Relaxed structures: LaY2Ni9

In LaY2Ni9, a fraction x of the Ni atoms was replaced by Fe. Every composition used one cell of 12 atoms with 9 of these sites, and the atoms and the lattice relaxed.

LaY2Ni9 (R-3m), relaxed in PBEsol (VASP):
{"group": "R-3m", "cell": {"a": 4.938, "c": 24.055}, "sites": [["La", "3a", 0, 0, 0], ["Ni", "3b", 0, 0, 0.5], ["Ni", "6c", 0, 0, 0.3327], ["Ni", "18h", 0.0005, 0.5002, 0.9167], ["Y", "6c", 0, 0, 0.1398]]}

LaY2Fe2Ni7 (C2), spin-polarized, relaxed in PBEsol (VASP):
{"group": "C2", "cell": {"a": 8.718, "b": 4.912, "c": 8.582, "beta": 110.03}, "sites": [["Fe", "4c", 0.1664, 0.2567, 0.7548], ["La", "2a", 0, 0.0036, 0], ["Ni", "2b", 0, 0.4833, 0.5], ["Ni", "4c", 0.0849, 0.5005, 0.2484], ["Ni", "4c", 0.1673, 0.7547, 0.751], ["Ni", "4c", 0.1691, 0.5031, 0.001], ["Y", "4c", 0.1396, 0.9915, 0.4213]]}

LaY2Fe4Ni5 (C2), spin-polarized, relaxed in PBEsol (VASP):
{"group": "C2", "cell": {"a": 8.473, "b": 5.059, "c": 8.621, "beta": 108.96}, "sites": [["Fe", "4c", 0.0825, 0.4971, 0.2472], ["Fe", "4c", 0.1689, 0.7484, 0.7537], ["La", "2a", 0, 0.9974, 0], ["Ni", "2b", 0, 0.5117, 0.5], ["Ni", "4c", 0.1631, 0.4995, 0.9992], ["Ni", "4c", 0.1688, 0.246, 0.7526], ["Y", "4c", 0.1417, 0.0044, 0.4226]]}

LaY2Fe8Ni (R3m), spin-polarized, relaxed in PBEsol (VASP):
{"group": "R3m", "cell": {"a": 5.008, "c": 24.405}, "sites": [["Fe", "3a", 0, 0, 0.4992], ["Fe", "3a", 0, 0, 0.6679], ["Fe", "9b", 0.1668, 0.3336, 0.4167], ["Fe", "9b", 0.1681, 0.3361, 0.2501], ["La", "3a", 0, 0, 0.9997], ["Ni", "3a", 0, 0, 0.3326], ["Y", "3a", 0, 0, 0.1422], ["Y", "3a", 0, 0, 0.8579]]}
